Trigonal DyV2O6 from first principles

DyV2O6 was modelled from YMn2O6 (P-31m) by replacing Y by Dy, then replacing Mn by V.

Method
PBEsol: plane-wave DFT (our DFT code), gave the structure
HSE06: hybrid DFT (our DFT code), at the PBEsol geometry

Computing times, on virtual CPUs of a shared AMD EPYC server
Method | k-points | One run
PBEsol (our DFT code) | 8×8×7 | 1.9 min on 1 CPU
r2SCAN (VASP) | 8×8×7 | not given
TASK (VASP) | 8×8×7 | not given
HISS (our DFT code) | 4×4×4 | 7.6 min on 2 CPUs
HSE06 (our DFT code) | 8×8×7 | 14 min on 12 CPUs
PBEsol+DMFT (w2dynamics) | 8×10×10 | not given
One run is the wall time to compute the 9-atom cell from scratch, at fixed geometry with those k-points, plus any analysis of its bands, orbitals and charges, which differs between methods. DMFT's k-points and times are for primitive cells, which can have fewer atoms, and one run covers its bands and all the iterations of its loop.

A machine-learned potential finds that this structure, once disturbed, distorts and gains at least 25 meV per atom. PBEsol: Without U the 4f levels lie too near the Fermi level. HSE06: An open 4f shell can settle in one of several states, which need not be the lowest. HSE06 tends to make a metal's bands too wide and its moments too large, so a GGA is often nearer to measurement. The density of states is a broadened average over interpolated bands, and can be 20% or more from the value at the Fermi level itself. Bulk DyV2O6 was computed with one antiparallel order, which can lower its symmetry. At its relaxed geometry under PBEsol, the parallel order ends about 35 meV per magnetic atom higher, and no other order was tried.

Structure
The crystal is trigonal (P-31m). Its primitive cell in fractional coordinates:
a, b, c = 4.931, 4.931, 4.856 Å; α, β, γ = 90°, 90°, 120°
O 0.3659 0 0.2855
O 0.6341 0 0.7145
O 0 0.3659 0.2855
O 0 0.6341 0.7145
O 0.6341 0.6341 0.2855
O 0.3659 0.3659 0.7145
V 0.3333 0.6667 0.5
V 0.6667 0.3333 0.5
Dy 0 0 0

Properties
Method | Formation energy (eV/atom) | Spin moment per atom (μB) | Volume per atom (Å³) | Density of states at E_F (states/eV per atom)
PBEsol | −2.731 | 0.44 | 11.36 | 1.26
HSE06 | n/a | 0.44 | n/a | 0.39

It has no band gap in PBEsol, and the states at the Fermi level are mainly Dy f and V d. It has none in HSE06 either. Dynamical mean-field theory (PBEsol+DMFT in w2dynamics; U = 5.8 eV and J = 0.64 eV on V d; a static U of 8 eV on O p; no 4f states) describes the paramagnet at 600 K. Such results depend on U and J, and some true Mott insulators stay metals. The paramagnet is a Fermi liquid. It has a mass enhancement of 1.8 and no large unscreened d moment.

Stability
At 0 K, the machine-learned potential CHGNet 0.3.0 finds it unstable against strain.